NaAlTe2 (P3m1)

NaAlTe2 was modelled from AgAlTe2 (P3m1; itself made from CdSe by substitution) by replacing Ag by Na.

Method
Structure relaxed by PBEsol in the program VASP. Relaxed separately: the machine-learned potential SevenNet-0.

Computing times, on virtual CPUs of a shared server
Method | k-points | One run
PBEsol (VASP) | 9×9×5 | 70 s on 1 CPU
SevenNet-0 | n/a | under 1 s on 1 CPU
One run is the wall time to compute the 4-atom cell from scratch, at fixed geometry with those k-points, plus any analysis of its bands, orbitals and charges, which differs between methods.

Structure
data_NaAlTe2
_symmetry_space_group_name_H-M 'P3m1'
_symmetry_Int_Tables_number 156
_cell_length_a 4.388
_cell_length_b 4.388
_cell_length_c 8.23
_cell_angle_alpha 90
_cell_angle_beta 90
_cell_angle_gamma 120
loop_
_atom_site_label
_atom_site_fract_x
_atom_site_fract_y
_atom_site_fract_z
Al1 0 0 0.4701
Na1 0.3333 0.6667 0.9968
Te1 0 0 0.1719
Te2 0.3333 0.6667 0.6095

Na has 4 Te at 2.91 to 3.19 Å; Al has 4 Te at 2.45 to 2.78 Å.

Properties
Property | PBEsol | SevenNet-0
Formation energy (eV/atom) | −0.430 | −0.565
Volume per atom (Å³) | 34.31 | 35.49
Bulk modulus (GPa) | n/a | 18

It has no band gap in PBEsol. Local-orbital BLYP in the program SIESTA disagrees on the formation energy, giving −0.727 eV/atom.

Experiment
A sample of this composition has been made, with a cell that fits I4/mcm (quoted by Elbaa et al., 2026).

Stability
At 0 K, SevenNet-0 finds no imaginary vibration in a supercell of 16 atoms.